Computed properties of Li2PbAl (P4/mmm)

Li2PbAl was built from Li2PbSn (Pmm2; itself made from MgPb by substitution) by replacing Sn by Al.

Method
Structure relaxed by PBE in the program VASP. Relaxed separately: the machine-learned potential PET-OMAD-S, SCAN (VASP) and PBE+D3 (GPAW).

Computing times, on virtual CPUs of a shared server
Method | k-points | One run
PBE (VASP) | 10×7×7 | not given
PBE+D3 (GPAW) | 10×7×7 | 32 s on 2 CPUs
SCAN (VASP) | 10×7×7 | not given
PET-OMAD-S | n/a | under 1 s on 1 CPU
One run is the wall time to compute the 4-atom cell from scratch, at fixed geometry with those k-points, plus any analysis of its bands, orbitals and charges, which differs between methods.

A machine-learned potential finds that this structure, once disturbed, distorts and gains at least 20 meV per atom. Relaxed with PBE (GPAW) in place of PBE (VASP), this cell has proportions that differ by 4%, so its geometry is uncertain. The density of states is a broadened average over interpolated bands, and can be 20% or more from the value at the Fermi level itself. The Fermi velocity is from interpolated bands, which at times puts it 10 to 20% too low. A review of the runs doubts the density of states and mean Fermi velocity, as the k-mesh, or the interpolation on it, may be too coarse.

Structure
Tetragonal, P4/mmm (No. 123), with a = 4.751 Å, c = 3.389 Å
Li 2e (0, 1/2, 1/2)
Al 1a (0, 0, 0)
Pb 1c (1/2, 1/2, 0)

Properties
Formation energy (eV/atom): PBE gives −0.149, PET-OMAD-S gives −0.153, PBE+D3 gives −0.191
Volume per atom (Å³): PBE gives 19.13, PET-OMAD-S gives 18.40, SCAN gives 18.56, PBE+D3 gives 18.31
Bulk modulus (GPa): PET-OMAD-S gives 35
Density of states at E_F (states/eV per atom): PBE gives 0.30, SCAN gives 0.26, PBE+D3 gives 0.28
Shear modulus (GPa): PET-OMAD-S gives 18
Debye temperature from elasticity (K): PET-OMAD-S gives 228
Highest phonon at Γ (cm⁻¹): PBE gives 338, PET-OMAD-S gives 343
Mean Fermi velocity (10⁵ m/s): PBE gives 8.9, SCAN gives 9.5, PBE+D3 gives 9.1

It has no band gap in PBE, and the states at the Fermi level are mainly Pb p and Al p. With 14×10×10 k-points in place of 10×7×7, PBE gives a mean Fermi velocity of 9.8 × 10⁵ m/s.

Stability
At 0 K, PBE finds it unstable, with imaginary vibration at the zone centre (down to 65i cm⁻¹).